Crystal record: FeRu3Pt4 (I4/mmm)

This crystal was modelled from FePt (P4/mmm) by replacing 75% of the Fe by Ru in an ordered pattern.

How was it computed?
The geometry is from PBEsol (our DFT code, 420 eV cutoff) under symmetry constraints. Values from the hybrid HSE06 (our DFT code) and the machine-learned potential MACE-MPA-0 follow a separate relaxation.

Computing times, on virtual CPUs of a shared AMD EPYC server
Method | k-points | One run
PBEsol (our DFT code) | 9×9×9 | 2 min on 1 CPU
r2SCAN (our DFT code) | 9×9×9 | 1.7 min on 1 CPU
HSE06 (our DFT code) | 7×7×7 | 82 s on 12 CPUs
MACE-MPA-0 | n/a | under 1 s on 1 CPU
PBEsol+DMFT (w2dynamics) | 10×10×10 | not given
One run is the wall time to compute the 8-atom cell from scratch, at fixed geometry with those k-points, plus any analysis of its bands, orbitals and charges, which differs between methods. DMFT's k-points and times are for primitive cells, which can have fewer atoms, and one run covers its bands and all the iterations of its loop.

HSE06 tends to make a metal's bands too wide and its moments too large, so a GGA is often nearer to measurement. The density of states is a broadened average over interpolated bands, and can be 20% or more from the value at the Fermi level itself. Bulk FeRu3Pt4 was computed with parallel spins. At its relaxed geometry under PBEsol, the lower of two antiparallel starts ends about 115 meV per magnetic atom lower, so the moment, gap and stability given are not the ground state's.

Where are the atoms?
The crystal is tetragonal (I4/mmm). Its primitive cell in POSCAR format:
FeRu3Pt4
1.0
2.6828 2.6828 3.889
-2.6828 2.6828 -3.889
-2.6828 -2.6828 3.889
Ru Fe Pt
3 1 4
Direct
0 0 0
0 0.5 0.5
0.5 0 0.5
0.5 0.5 0
0.5 0 0
0.5 0.5 0.5
0 0 0.5
0 0.5 0

What is known of its stability?
At 0 K, PBEsol finds no imaginary vibration at the zone centre.

What does the calculation predict?
Property | PBEsol | HSE06 | MACE-MPA-0
Formation energy (eV/atom) | 0.015 | n/a | 0.009
Spin moment per atom (μB) | 0.49 | 1.06 | n/a
Volume per atom (Å³) | 14.00 | n/a | 14.56
Bulk modulus (GPa) | 292 | n/a | 281
Density of states within 0.4 eV of E_F (states/eV per atom) | 1.20 | 0.60 | n/a
Shear modulus (GPa) | 159 | n/a | 138

It has no band gap in PBEsol, and the states at the Fermi level are mainly Ru d and Pt d. It has none in HSE06 either. In Quantum ESPRESSO, PBEsol converged to another spin state. Dynamical mean-field theory (PBEsol+DMFT in w2dynamics; U = 6.6 eV and J = 0.82 eV on Fe d; U = 4.7 eV and J = 0.62 eV on Ru d) describes the paramagnet at 600 K. Such results depend on U and J. The paramagnet is a bad metal, in which d electrons of Fe scatter too strongly to form quasiparticles, so it has no mass enhancement. It has unscreened d moments of up to 2.6 μB.